Relaxed structures: CuInSe2

Films of CuInSe2 with (11-20) faces were cut to different thicknesses. Each has the bulk's composition, and bare surfaces. Indices refer to the conventional cell of the ordered crystal (R3m). The in-plane lattice was held at the bulk's, and all atoms relaxed.

The (11-20) surface of CuInSe2 (R3m), 4.1 Å film, relaxed in PBEsol:
8
Lattice="7.0691 0 0 -2.3491 6.6558 0 0 0 15.0375" pbc="T T F"
Se 3.624 2.061 6.168
Se -0.898 5.935 6.493
In 5.399 3.583 7.165
Cu 3.67 0.069 7.346
Cu 2.495 3.397 7.692
In 6.574 0.255 7.873
Se 0.276 2.607 8.544
Se 2.449 5.389 8.869

The (11-20) surface of CuInSe2 (R3m), 6.1 Å film, relaxed in PBEsol:
12
Lattice="7.0691 0 0 -2.3491 6.6558 0 0 0 17.075" pbc="T T F"
Se 3.413 2.311 6.278
Se -1.001 5.988 6.367
In 5.519 3.538 6.852
Cu 3.406 0.192 7.205
Se 0.314 2.592 8.538
Cu 2.955 2.849 8.538
Se 2.398 5.48 8.538
In 4.692 6.619 8.538
Cu 3.406 0.192 9.87
In 5.519 3.538 10.223
Se -1.001 5.988 10.708
Se 3.413 2.311 10.797

The (11-20) surface of CuInSe2 (R3m), 8.2 Å film, relaxed in PBEsol:
16
Lattice="7.0691 0 0 -2.3491 6.6558 0 0 0 19.1125" pbc="T T F"
Se 3.352 2.211 6.223
Se -0.997 5.898 6.371
In 5.341 3.502 7.012
Cu 3.39 0.121 7.209
Cu 2.764 3.252 8.298
In -0.009 0.034 8.42
Se 0.287 2.655 8.516
Se 2.392 5.622 8.697
Se 3.566 2.294 10.415
Se -0.887 5.982 10.597
In -1.184 3.362 10.693
Cu 1.589 6.579 10.815
Cu 2.216 3.449 11.904
In 6.515 0.174 12.101
Se 0.178 2.57 12.741
Se 2.178 5.539 12.889
